Relaxed structures: GeSiO4

In GeSiO4 at 3 GPa, every Ge atom was replaced by Ti, Zr or Hf. Each began in the structure of GeSiO4, and the atoms and the lattice relaxed at 3 GPa within its symmetry.

GeSiO4 (Ima2), at 3 GPa, relaxed in r2SCAN (VASP):
{"group": "Ima2", "cell": {"a": 5.451, "b": 9.171, "c": 7.513}, "sites": [["Ge", "4b", 0.25, 0.5766, 0.7142], ["O", "4a", 0, 0, 0.3205], ["O", "4a", 0, 0, 0.6999], ["O", "4b", 0.25, 0.5313, 0.4919], ["O", "4b", 0.25, 0.7386, 0.2415], ["Si", "4b", 0.25, 0.5677, 0.282]]}

GeSiO4 (Ima2), at 3 GPa, relaxed in revTPSS (VASP):
{"group": "Ima2", "cell": {"a": 5.491, "b": 9.261, "c": 7.616}, "sites": [["Ge", "4b", 0.25, 0.5765, 0.7128], ["O", "4a", 0, 0, 0.3246], ["O", "4a", 0, 0, 0.6996], ["O", "4b", 0.25, 0.5274, 0.4903], ["O", "4b", 0.25, 0.7369, 0.2405], ["Si", "4b", 0.25, 0.5669, 0.2823]]}

TiSiO4 (Ima2), at 3 GPa, relaxed in r2SCAN (VASP):
{"group": "Ima2", "cell": {"a": 5.505, "b": 9.644, "c": 7.621}, "sites": [["O", "4a", 0, 0, 0.1786], ["O", "4a", 0, 0, 0.7982], ["O", "4b", 0.25, 0.5391, 0.01], ["O", "4b", 0.25, 0.7283, 0.2612], ["Si", "4b", 0.25, 0.5648, 0.2197], ["Ti", "4b", 0.25, 0.5859, 0.7822]]}

TiSiO4 (Ima2), at 3 GPa, relaxed in PBE (Quantum ESPRESSO):
{"group": "Ima2", "cell": {"a": 5.533, "b": 9.699, "c": 7.762}, "sites": [["O", "4a", 0, 0, 0.1827], ["O", "4a", 0, 0, 0.7962], ["O", "4b", 0.25, 0.5413, 0.0097], ["O", "4b", 0.25, 0.729, 0.2599], ["Si", "4b", 0.25, 0.5655, 0.2173], ["Ti", "4b", 0.25, 0.5859, 0.7843]]}

ZrSiO4 (Ima2), at 3 GPa, relaxed in r2SCAN (VASP):
{"group": "Ima2", "cell": {"a": 5.578, "b": 10.378, "c": 7.773}, "sites": [["O", "4a", 0, 0, 0.1697], ["O", "4a", 0, 0, 0.7952], ["O", "4b", 0.25, 0.5425, 0.0154], ["O", "4b", 0.25, 0.7116, 0.2704], ["Si", "4b", 0.25, 0.5609, 0.2219], ["Zr", "4b", 0.25, 0.5989, 0.7773]]}

ZrSiO4 (Ima2), at 3 GPa, relaxed in PBE (Quantum ESPRESSO):
{"group": "Ima2", "cell": {"a": 5.615, "b": 10.383, "c": 7.926}, "sites": [["O", "4a", 0, 0, 0.1739], ["O", "4a", 0, 0, 0.7938], ["O", "4b", 0.25, 0.5424, 0.0155], ["O", "4b", 0.25, 0.713, 0.2666], ["Si", "4b", 0.25, 0.5611, 0.2194], ["Zr", "4b", 0.25, 0.5978, 0.7807]]}

HfSiO4 (Ima2), at 3 GPa, relaxed in r2SCAN (VASP):
{"group": "Ima2", "cell": {"a": 5.588, "b": 10.222, "c": 7.771}, "sites": [["Hf", "4b", 0.25, 0.5964, 0.7795], ["O", "4a", 0, 0, 0.1722], ["O", "4a", 0, 0, 0.7953], ["O", "4b", 0.25, 0.5406, 0.0151], ["O", "4b", 0.25, 0.7143, 0.2669], ["Si", "4b", 0.25, 0.5609, 0.2211]]}

HfSiO4 (Ima2), at 3 GPa, relaxed in PBE (Quantum ESPRESSO):
{"group": "Ima2", "cell": {"a": 5.629, "b": 10.309, "c": 7.947}, "sites": [["Hf", "4b", 0.25, 0.5967, 0.7822], ["O", "4a", 0, 0, 0.1758], ["O", "4a", 0, 0, 0.7929], ["O", "4b", 0.25, 0.5418, 0.0155], ["O", "4b", 0.25, 0.7142, 0.2649], ["Si", "4b", 0.25, 0.5611, 0.2186]]}

HfSiO4 (Ima2), at 3 GPa, relaxed in revTPSS (VASP):
{"group": "Ima2", "cell": {"a": 5.604, "b": 10.259, "c": 7.899}, "sites": [["Hf", "4b", 0.25, 0.596, 0.7823], ["O", "4a", 0, 0, 0.1752], ["O", "4a", 0, 0, 0.7944], ["O", "4b", 0.25, 0.54, 0.0152], ["O", "4b", 0.25, 0.715, 0.2639], ["Si", "4b", 0.25, 0.5611, 0.2191]]}
